Relaxed structures: ZrHf2SeS5

In ZrHf2SeS5, every Hf atom was replaced by Ti, V or W. Each began in the structure of ZrHf2SeS5, and the atoms and the lattice relaxed within its symmetry.

ZrHf2SeS5 (Cm), relaxed in r2SCAN+rVV10 (VASP):
{"group": "Cm", "cell": {"a": 6.338, "b": 10.985, "c": 5.949, "beta": 90.06}, "sites": [["Hf", "4b", 0.0019, 0.3316, 0.0037], ["S", "2a", 0.1609, 0.5, 0.2426], ["S", "4b", 0.1697, 0.1676, 0.2432], ["S", "4b", 0.3316, 0.3318, 0.7625], ["Se", "2a", 0.3354, 0, 0.7334], ["Zr", "2a", 0.4973, 0.5, 0.005]]}

ZrTi2SeS5 (Cm), relaxed in rev-vdW-DF2 (VASP):
{"group": "Cm", "cell": {"a": 6.064, "b": 10.529, "c": 5.785, "beta": 90.37}, "sites": [["S", "2a", 0.1502, 0.5, 0.2479], ["S", "4b", 0.1767, 0.1731, 0.2494], ["S", "4b", 0.3263, 0.3269, 0.7559], ["Se", "2a", 0.3442, 0, 0.7264], ["Ti", "4b", 0.0018, 0.3311, 0.0036], ["Zr", "2a", 0.4961, 0.5, 0.0081]]}

ZrV2SeS5 (Cm), spin-polarized, relaxed in rev-vdW-DF2 (VASP):
{"group": "Cm", "cell": {"a": 5.816, "b": 10.34, "c": 5.759, "beta": 90.24}, "sites": [["S", "2a", 0.3613, 0, 0.7594], ["S", "4b", 0.1731, 0.1762, 0.2513], ["S", "4b", 0.3226, 0.3246, 0.743], ["Se", "2a", 0.1444, 0.5, 0.2687], ["V", "4b", 0.4989, 0.1783, 0.9948], ["Zr", "2a", 0.005, 0, 0.9936]]}

ZrW2SeS5 (Cm), unstable to distortion according to a learned potential, relaxed in rev-vdW-DF2 (VASP):
{"group": "Cm", "cell": {"a": 5.714, "b": 10.377, "c": 5.927, "beta": 90.01}, "sites": [["S", "2a", 0.136, 0.5, 0.7662], ["S", "4b", 0.1742, 0.1715, 0.7286], ["S", "4b", 0.3293, 0.3285, 0.2632], ["Se", "2a", 0.3574, 0, 0.2645], ["W", "4b", 0.0005, 0.3098, 0.9959], ["Zr", "2a", 0.4987, 0.5, 0.9939]]}

ZrW2SeS5 (Cm), held on the lattice of ZrHf2SeS5, relaxed in r2SCAN+rVV10 (VASP):
{"group": "Cm", "cell": {"a": 6.338, "b": 10.985, "c": 5.949, "beta": 90.09}, "sites": [["S", "2a", 0.1405, 0.5, 0.2107], ["S", "4b", 0.1811, 0.1714, 0.2441], ["S", "4b", 0.3232, 0.3259, 0.7615], ["Se", "2a", 0.3508, 0, 0.7618], ["W", "4b", 0.0036, 0.3087, 0.0049], ["Zr", "2a", 0.493, 0.5, 0.0064]]}

ZrW2SeS5 (Cm), held on the lattice of ZrHf2SeS5, relaxed in rev-vdW-DF2 (VASP):
{"group": "Cm", "cell": {"a": 6.313, "b": 10.94, "c": 5.903, "beta": 90.04}, "sites": [["S", "2a", 0.1392, 0.5, 0.2144], ["S", "4b", 0.1823, 0.1711, 0.2503], ["S", "4b", 0.3227, 0.3266, 0.7555], ["Se", "2a", 0.352, 0, 0.7574], ["W", "4b", 0.003, 0.3086, 0.0049], ["Zr", "2a", 0.4929, 0.5, 0.007]]}
